Relaxed structures: Mg2Cl3Br

One point defect at a time was put into Mg2Cl3Br: Cl vacancy (site 2 of 3); Cl vacancy (site 3 of 3). The perfect cell has 24 atoms. Its lattice was held, and the atoms relaxed.

Mg2Cl3Br (P3m1), relaxed in PBE+D3(BJ) (VASP):
{"group": "P3m1", "cell": {"a": 3.669, "c": 11.893}, "sites": [["Br", "1a", 0, 0, 0.3782], ["Cl", "1a", 0, 0, 0.882], ["Cl", "1c", "2/3", "1/3", 0.11], ["Cl", "1c", "2/3", "1/3", 0.6237], ["Mg", "1b", "1/3", "2/3", 0.51], ["Mg", "1b", "1/3", "2/3", 0.9961]]}

A neutral Cl vacancy (site 2 of 3) in Mg2Cl3Br (P3m1), 24-atom cell, spin-polarized, relaxed in PBE+D3(BJ) (VASP):
{"group": "P3m1", "cell": {"a": 7.338, "c": 11.893}, "sites": [["Br", "1a", 0, 0, 0.3825], ["Br", "3d", 0.5006, 0.0012, 0.3779], ["Cl", "1a", 0, 0, 0.8814], ["Cl", "1b", "1/3", "2/3", 0.1093], ["Cl", "3d", 0.0014, 0.5007, 0.8803], ["Cl", "3d", 0.334, 0.167, 0.1088], ["Cl", "3d", 0.3346, 0.1673, 0.6253], ["Mg", "1c", "2/3", "1/3", 0.5112], ["Mg", "1c", "2/3", "1/3", 0.994], ["Mg", "3d", 0.1667, 0.3334, 0.9953], ["Mg", "3d", 0.1701, 0.3403, 0.5117]]}

A neutral Cl vacancy (site 3 of 3) in Mg2Cl3Br (P3m1), 24-atom cell, spin-polarized, relaxed in PBE+D3(BJ) (VASP):
{"group": "P3m1", "cell": {"a": 7.338, "c": 11.893}, "sites": [["Br", "1a", 0, 0, 0.379], ["Br", "3d", 0.5003, 0.0005, 0.3794], ["Cl", "1b", "1/3", "2/3", 0.1067], ["Cl", "1b", "1/3", "2/3", 0.6243], ["Cl", "3d", 0.3321, 0.166, 0.6253], ["Cl", "3d", 0.3352, 0.1676, 0.11], ["Cl", "3d", 0.5005, 0.001, 0.8802], ["Mg", "1c", "2/3", "1/3", 0.5119], ["Mg", "1c", "2/3", "1/3", 0.9944], ["Mg", "3d", 0.1638, 0.3276, 0.9948], ["Mg", "3d", 0.1667, 0.3333, 0.5108]]}
